Relaxed structures: PdNb2S3Se3

One point defect at a time was put into a sheet of PdNb2S3Se3: Nb vacancy (next to 4 S and 3 Se); Se vacancy (site 1 of 3). The perfect cell has 27 atoms. Its lattice was held, and the atoms relaxed.

A sheet of PdNb2S3Se3, relaxed in r2SCAN (VASP):
27
Lattice="1.753 -9.8609 0 8.3146 6.5644 0 0 0 16.5588" pbc="T T F"
S 2.652 -6.31 6.526
S 2.068 -3.023 6.526
S 1.484 0.264 6.526
Se 5.626 -5.782 6.795
Se 8.134 -3.64 6.829
Se 5.041 -2.495 6.795
Se 7.55 -0.353 6.829
Se 4.457 0.792 6.795
Se 6.966 2.934 6.829
Nb 4.19 -7.732 7.842
Nb 3.606 -4.445 7.842
Nb 3.021 -1.158 7.842
Pd 1.168 -6.574 8.299
Pd 0.584 -3.287 8.299
Pd 0 0 8.299
Nb 7.02 -2.143 8.675
Nb 6.436 1.144 8.675
Nb 5.852 4.431 8.675
S 5.639 -4.084 9.431
S 5.055 -0.797 9.431
S 4.471 2.49 9.431
Se 3.151 -6.221 9.724
Se 2.567 -2.934 9.724
Se 1.983 0.352 9.724
S 8.532 -3.569 10.039
S 7.948 -0.282 10.039
S 7.363 3.004 10.039

A sheet of PdNb2S3Se3, relaxed in PBEsol (VASP):
27
Lattice="1.7226 -9.6897 0 8.1607 6.4487 0 0 0 16.5588" pbc="T T F"
S 2.593 -6.203 6.502
S 2.019 -2.973 6.502
S 1.445 0.257 6.502
Se 5.534 -5.68 6.811
Se 7.978 -3.58 6.803
Se 4.96 -2.45 6.811
Se 7.403 -0.35 6.803
Se 4.386 0.78 6.811
Se 6.829 2.88 6.803
Nb 4.084 -7.604 7.856
Nb 3.51 -4.374 7.856
Nb 2.936 -1.144 7.856
Pd 1.148 -6.46 8.298
Pd 0.574 -3.23 8.298
Pd 0 0 8.298
Nb 6.922 -2.101 8.669
Nb 6.348 1.128 8.669
Nb 5.774 4.358 8.669
S 5.53 -4.015 9.41
S 4.956 -0.785 9.41
S 4.381 2.445 9.41
Se 3.096 -6.113 9.75
Se 2.522 -2.884 9.75
Se 1.948 0.346 9.75
S 8.39 -3.506 10.061
S 7.816 -0.277 10.061
S 7.242 2.953 10.061

A neutral Nb vacancy (next to 4 S and 3 Se) in a sheet of PdNb2S3Se3, 27-atom cell, relaxed in r2SCAN (VASP):
26
Lattice="1.753 -9.8609 0 8.3146 6.5644 0 0 0 16.5588" pbc="T T F"
S 2.663 -6.307 6.492
Se 8.309 -3.609 6.48
S 2.079 -3.022 6.492
Se 7.831 -0.944 6.495
S 1.746 0.31 6.492
Se 7.026 3.586 6.495
Se 5.585 -5.917 6.805
Se 4.957 -2.382 6.805
Nb 3.56 -4.453 7.854
Nb 4.1 -7.682 7.985
Nb 2.954 -1.237 7.985
Pd 0.061 0.011 8.131
Pd 9.457 -0.212 8.171
Se 4.976 0.885 8.246
Pd 8.805 3.459 8.171
Nb 7.027 -2.049 8.619
Nb 5.89 4.345 8.619
S 5.665 -4.079 9.376
S 4.891 -0.877 9.611
S 4.289 2.509 9.611
Se 2.956 -6.199 9.729
Se 2.391 -3.023 9.729
S 8.535 -3.569 9.819
Se 1.838 0.327 9.789
S 7.876 -0.36 9.903
S 7.269 3.053 9.903

A neutral Nb vacancy (next to 4 S and 3 Se) in a sheet of PdNb2S3Se3, 27-atom cell, relaxed in PBEsol (VASP):
26
Lattice="1.7226 -9.6897 0 8.1607 6.4487 0 0 0 16.5588" pbc="T T F"
S 2.621 -6.211 6.47
Se 8.125 -3.554 6.506
S 2.042 -2.956 6.47
Se 7.67 -0.896 6.49
S 1.671 0.297 6.486
Se 6.891 3.484 6.49
Se 5.499 -5.793 6.826
Se 4.888 -2.356 6.826
Nb 3.468 -4.381 7.854
Nb 4.022 -7.566 7.985
Nb 2.89 -1.202 7.985
Pd 9.293 -0.208 8.17
Pd 0.043 0.008 8.157
Se 4.868 0.865 8.162
Pd 8.652 3.399 8.17
Nb 6.924 -2.014 8.625
Nb 5.806 4.277 8.625
S 5.553 -4.011 9.361
S 4.817 -0.876 9.592
S 4.22 2.482 9.592
Se 2.91 -6.094 9.747
Se 2.354 -2.966 9.747
Se 1.813 0.322 9.813
S 8.385 -3.507 9.879
S 7.726 -0.285 9.89
S 7.154 2.93 9.89

A neutral Se vacancy (site 1 of 3) in a sheet of PdNb2S3Se3, 27-atom cell, relaxed in r2SCAN (VASP):
26
Lattice="1.753 -9.8609 0 8.3146 6.5644 0 0 0 16.5588" pbc="T T F"
S 2.634 -6.303 6.531
S 2.109 -3.016 6.487
S 1.469 0.25 6.531
Se 5.659 -5.805 6.791
Se 8.162 -3.779 6.836
Se 5.091 -2.486 6.813
Se 7.528 -0.213 6.836
Se 4.48 0.826 6.791
Nb 4.168 -7.736 7.829
Nb 3.637 -4.431 7.817
Nb 3.056 -1.161 7.817
Pd 0.618 -3.281 8.242
Pd 9.453 0.07 8.311
Pd 8.313 6.479 8.311
Nb 7.052 -2.137 8.676
Nb 6.353 1.023 8.742
Nb 5.732 4.516 8.742
S 4.453 2.487 9.422
S 5.625 -4.026 9.542
S 5.061 -0.856 9.542
Se 3.155 -6.202 9.703
Se 2.626 -2.924 9.687
Se 1.993 0.336 9.703
S 7.334 2.999 9.845
S 8.525 -3.553 10.067
S 7.947 -0.3 10.067

A neutral Se vacancy (site 1 of 3) in a sheet of PdNb2S3Se3, 27-atom cell, relaxed in PBEsol (VASP):
26
Lattice="1.7226 -9.6897 0 8.1607 6.4487 0 0 0 16.5588" pbc="T T F"
S 2.573 -6.217 6.522
S 1.996 -2.977 6.482
S 1.421 0.263 6.522
Se 5.566 -5.7 6.823
Se 8.028 -3.713 6.794
Se 4.979 -2.447 6.774
Se 7.405 -0.207 6.794
Se 4.409 0.809 6.823
Nb 3.523 -4.367 7.816
Nb 2.951 -1.146 7.816
Nb 4.073 -7.606 7.872
Pd 9.275 0.085 8.329
Pd 8.705 3.214 8.275
Pd 8.161 6.347 8.329
Nb 6.943 -2.098 8.632
Nb 6.336 1.052 8.719
Nb 5.736 4.426 8.719
S 5.522 -3.966 9.438
S 4.965 -0.833 9.438
S 4.406 2.449 9.399
Se 3.101 -6.081 9.749
Se 2.559 -2.877 9.708
Se 1.963 0.318 9.749
S 7.226 2.951 9.979
S 8.359 -3.489 10.092
S 7.792 -0.303 10.092
